Relaxed structures: Ni2AgSi

The outermost plane of Ag on both faces of a (110) film of Ni2AgSi was replaced by Cu, Zn or Au. The film has 16 atoms in its cell. They relaxed, at the in-plane lattice that an earlier step gave it.

A (110) film of Ni2AgSi, about 8 Å thick (on the ordered crystal's own axes), relaxed in PBEsol (our DFT code):
16
Lattice="6.4868 0 0 0 3.8655 0 0 0 18.7985" pbc="T T F"
Si 0 0 6.415
Ag 3.243 0 6.436
Ni 1.249 1.933 6.625
Ni 5.237 1.933 6.625
Ni 1.341 0 8.426
Ni 5.146 0 8.426
Ag 3.243 1.933 8.402
Si 0 1.933 8.488
Si 0 0 10.31
Ag 3.243 0 10.397
Ni 1.341 1.933 10.372
Ni 5.146 1.933 10.372
Ni 1.249 0 12.173
Ni 5.237 0 12.173
Si 0 1.933 12.384
Ag 3.243 1.933 12.362

A (110) film of Ni2AgSi, about 8 Å thick (on the ordered crystal's own axes), relaxed in SOGGA (VASP):
16
Lattice="6.4868 0 0 0 3.8655 0 0 0 18.7985" pbc="T T F"
Si 0 0 6.44
Ag 3.243 0 6.461
Ni 1.254 1.933 6.636
Ni 5.232 1.933 6.636
Ni 1.348 0 8.432
Ni 5.138 0 8.432
Ag 3.243 1.933 8.409
Si 0 1.933 8.492
Si 0 0 10.306
Ag 3.243 0 10.39
Ni 1.348 1.933 10.367
Ni 5.138 1.933 10.367
Ni 1.254 0 12.162
Ni 5.232 0 12.162
Ag 3.243 1.933 12.338
Si 0 1.933 12.359

A (110) film of Ni2AgSi, about 8 Å thick (on the ordered crystal's own axes), relaxed in r2SCAN (our DFT code):
16
Lattice="6.4868 0 0 0 3.8655 0 0 0 18.7985" pbc="T T F"
Si 0 0 6.402
Ag 3.243 0 6.394
Ni 1.239 1.933 6.614
Ni 5.247 1.933 6.614
Ni 1.332 0 8.418
Ni 5.155 0 8.418
Ag 3.243 1.933 8.391
Si 0 1.933 8.489
Si 0 0 10.309
Ag 3.243 0 10.408
Ni 1.332 1.933 10.381
Ni 5.155 1.933 10.381
Ni 1.239 0 12.184
Ni 5.247 0 12.184
Si 0 1.933 12.396
Ag 3.243 1.933 12.405

A (110) film of Ni2AgSi, about 8 Å thick (on the ordered crystal's own axes), with Cu for the outermost Ag, relaxed in PBEsol (our DFT code):
16
Lattice="6.4868 0 0 0 3.8655 0 0 0 18.9687" pbc="T T F"
Si 0 0 6.52
Ni 1.276 1.933 6.73
Ni 5.211 1.933 6.73
Cu 3.243 0 6.798
Ni 1.346 0 8.506
Ni 5.141 0 8.506
Ag 3.243 1.933 8.488
Si 0 1.933 8.572
Si 0 0 10.397
Ag 3.243 0 10.481
Ni 1.346 1.933 10.463
Ni 5.141 1.933 10.463
Ni 1.276 0 12.239
Ni 5.211 0 12.239
Cu 3.243 1.933 12.17
Si 0 1.933 12.448

A (110) film of Ni2AgSi, about 8 Å thick (on the ordered crystal's own axes), with Cu for the outermost Ag, relaxed in SOGGA (VASP):
16
Lattice="6.4868 0 0 0 3.8655 0 0 0 18.9687" pbc="T T F"
Si 0 0 6.546
Ni 1.281 1.933 6.741
Ni 5.206 1.933 6.741
Cu 3.243 0 6.811
Ni 1.354 0 8.513
Ni 5.133 0 8.513
Ag 3.243 1.933 8.495
Si 0 1.933 8.575
Si 0 0 10.393
Ag 3.243 0 10.474
Ni 1.354 1.933 10.455
Ni 5.133 1.933 10.455
Ni 1.281 0 12.228
Ni 5.206 0 12.228
Cu 3.243 1.933 12.158
Si 0 1.933 12.423

A (110) film of Ni2AgSi, about 8 Å thick (on the ordered crystal's own axes), with Cu for the outermost Ag, relaxed in r2SCAN (our DFT code):
16
Lattice="6.4868 0 0 0 3.8655 0 0 0 18.9687" pbc="T T F"
Si 0 0 6.509
Ni 1.267 1.933 6.719
Ni 5.22 1.933 6.719
Cu 3.243 0 6.78
Ni 1.337 0 8.498
Ni 5.15 0 8.498
Ag 3.243 1.933 8.479
Si 0 1.933 8.572
Si 0 0 10.397
Ag 3.243 0 10.49
Ni 1.337 1.933 10.471
Ni 5.15 1.933 10.471
Ni 1.267 0 12.249
Ni 5.22 0 12.249
Cu 3.243 1.933 12.189
Si 0 1.933 12.46

A (110) film of Ni2AgSi, about 8 Å thick (on the ordered crystal's own axes), with Zn for the outermost Ag, relaxed in PBEsol (our DFT code):
16
Lattice="6.4868 0 0 0 3.8655 0 0 0 18.9687" pbc="T T F"
Si 0 0 6.511
Zn 3.243 0 6.749
Ni 1.281 1.933 6.699
Ni 5.206 1.933 6.699
Ni 1.322 0 8.519
Ni 5.164 0 8.519
Si 0 1.933 8.546
Ag 3.243 1.933 8.484
Si 0 0 10.423
Ni 1.322 1.933 10.449
Ni 5.164 1.933 10.449
Ag 3.243 0 10.485
Zn 3.243 1.933 12.219
Ni 1.281 0 12.269
Ni 5.206 0 12.269
Si 0 1.933 12.458

A (110) film of Ni2AgSi, about 8 Å thick (on the ordered crystal's own axes), with Zn for the outermost Ag, relaxed in SOGGA (VASP):
16
Lattice="6.4868 0 0 0 3.8655 0 0 0 18.9687" pbc="T T F"
Si 0 0 6.534
Ni 1.286 1.933 6.71
Ni 5.201 1.933 6.71
Zn 3.243 0 6.767
Ni 1.329 0 8.525
Ni 5.158 0 8.525
Si 0 1.933 8.55
Ag 3.243 1.933 8.492
Si 0 0 10.419
Ni 1.329 1.933 10.444
Ni 5.158 1.933 10.444
Ag 3.243 0 10.476
Zn 3.243 1.933 12.202
Ni 1.286 0 12.259
Ni 5.201 0 12.259
Si 0 1.933 12.435

A (110) film of Ni2AgSi, about 8 Å thick (on the ordered crystal's own axes), with Zn for the outermost Ag, relaxed in r2SCAN (our DFT code):
16
Lattice="6.4868 0 0 0 3.8655 0 0 0 18.9687" pbc="T T F"
Si 0 0 6.502
Zn 3.243 0 6.735
Ni 1.274 1.933 6.689
Ni 5.212 1.933 6.689
Ni 1.315 0 8.513
Ni 5.172 0 8.513
Si 0 1.933 8.544
Ag 3.243 1.933 8.477
Si 0 0 10.425
Ag 3.243 0 10.492
Ni 1.315 1.933 10.455
Ni 5.172 1.933 10.455
Zn 3.243 1.933 12.234
Ni 1.274 0 12.28
Ni 5.212 0 12.28
Si 0 1.933 12.467

A (110) film of Ni2AgSi, about 8 Å thick (on the ordered crystal's own axes), with Au for the outermost Ag, relaxed in PBEsol (our DFT code):
16
Lattice="6.4868 0 0 0 3.8655 0 0 0 18.9687" pbc="T T F"
Si 0 0 6.5
Au 3.243 0 6.573
Ni 1.272 1.933 6.675
Ni 5.215 1.933 6.675
Ni 1.329 0 8.515
Ni 5.158 0 8.515
Si 0 1.933 8.544
Ag 3.243 1.933 8.514
Si 0 0 10.424
Ag 3.243 0 10.454
Ni 1.329 1.933 10.454
Ni 5.158 1.933 10.454
Ni 1.272 0 12.293
Ni 5.215 0 12.293
Au 3.243 1.933 12.395
Si 0 1.933 12.469

A (110) film of Ni2AgSi, about 8 Å thick (on the ordered crystal's own axes), with Au for the outermost Ag, relaxed in SOGGA (VASP):
16
Lattice="6.4868 0 0 0 3.8655 0 0 0 18.9687" pbc="T T F"
Si 0 0 6.525
Au 3.243 0 6.598
Ni 1.278 1.933 6.687
Ni 5.209 1.933 6.687
Ni 1.336 0 8.52
Ni 5.151 0 8.52
Si 0 1.933 8.549
Ag 3.243 1.933 8.521
Si 0 0 10.419
Ag 3.243 0 10.448
Ni 1.336 1.933 10.449
Ni 5.151 1.933 10.449
Ni 1.278 0 12.281
Ni 5.209 0 12.281
Si 0 1.933 12.444
Au 3.243 1.933 12.371

A (110) film of Ni2AgSi, about 8 Å thick (on the ordered crystal's own axes), with Au for the outermost Ag, relaxed in r2SCAN (our DFT code):
16
Lattice="6.4868 0 0 0 3.8655 0 0 0 18.9687" pbc="T T F"
Si 0 0 6.492
Au 3.243 0 6.539
Ni 1.263 1.933 6.658
Ni 5.224 1.933 6.658
Ni 1.32 0 8.509
Ni 5.166 0 8.509
Si 0 1.933 8.541
Ag 3.243 1.933 8.506
Si 0 0 10.428
Ag 3.243 0 10.462
Ni 1.32 1.933 10.46
Ni 5.166 1.933 10.46
Ni 1.263 0 12.31
Ni 5.224 0 12.31
Au 3.243 1.933 12.43
Si 0 1.933 12.476
